Relaxed structures: ZrN

In ZrN, one N atom in 16 was replaced by C, O or P. All runs used one cell of 32 atoms, in which the atoms and the lattice relaxed.

P substituting for N in ZrN (Fm-3m), 1 in 16, relaxed in PBEsol:
{"group": "Im-3m", "cell": {"a": 9.203}, "sites": [["N", "6b", 0, 0, 0.5], ["N", "24h", 0, 0.2516, 0.2516], ["P", "2a", 0, 0, 0], ["Zr", "8c", 0.25, 0.25, 0.25], ["Zr", "12d", 0, 0.25, 0.5], ["Zr", "12e", 0, 0, 0.2642]]}
